Computed properties of Cd3Zn3S5Se (P3m1)

The starting structure is that of ZnS (P6_3mc), with 1/2 of the Zn replaced by Cd and 1/6 of the S replaced by Se in one ordered arrangement.

The geometry is from PBEsol (VASP, 450 eV cutoff) under symmetry constraints. Single-point runs followed with the hybrid HSE06@PBE (GPAW). Values from the machine-learned potential PET-OMat-S follow a separate relaxation.

Computing times, on virtual CPUs of a shared server
Method | k-points | One run
PBEsol (VASP) | 7×7×1 | not given
GLLB-SC (GPAW) | 7×7×1 | 71 s on 4 CPUs
HSE06@PBE (GPAW) | 4×4×1 | 1.8 min on 4 CPUs
PET-OMat-S | n/a | under 1 s on 1 CPU
One run is the wall time to compute the 12-atom cell from scratch, at fixed geometry with those k-points, plus any analysis of its bands, orbitals and charges, which differs between methods.

The formation energy's elemental references include the S8 molecule.

The crystal is trigonal (P3m1). Its primitive cell in POSCAR format:
Cd3Zn3S5Se
1.0
1.9886 0 3.4444
1.9886 0 -3.4444
0 19.6829 0
S Zn Se Cd
5 3 1 3
Direct
0.6667 0.3333 0.0527
0.3333 0.6667 0.5341
0.3333 0.6667 0.2046
0.6667 0.3333 0.7111
0 0 0.3817
0.6667 0.3333 0.1702
0.6667 0.3333 0.8282
0 0 0.4993
0 0 0.8703
0.3333 0.6667 0.6619
0.3333 0.6667 0.3324
0 0 0.0035

Property | Method and value
Band gap (eV) | PBEsol gives 1.13, HSE06@PBE gives 2.22
Formation energy (eV/atom) | PBEsol gives −0.670, PET-OMat-S gives −0.694
Volume per atom (Å³) | PBEsol gives 22.47, PET-OMat-S gives 23.68
Bulk modulus (GPa) | PET-OMat-S gives 57
Harmonic-mean electron mass (m_e) | PBEsol gives 0.125
Harmonic-mean hole mass (m_e) | PBEsol gives 0.34

In PBEsol the gap is direct; the valence edge is mainly Se p and S p; the conduction edge is mainly S s, Zn s and Cd s.

At 0 K, PET-OMat-S finds no imaginary vibration in a supercell of 48 atoms.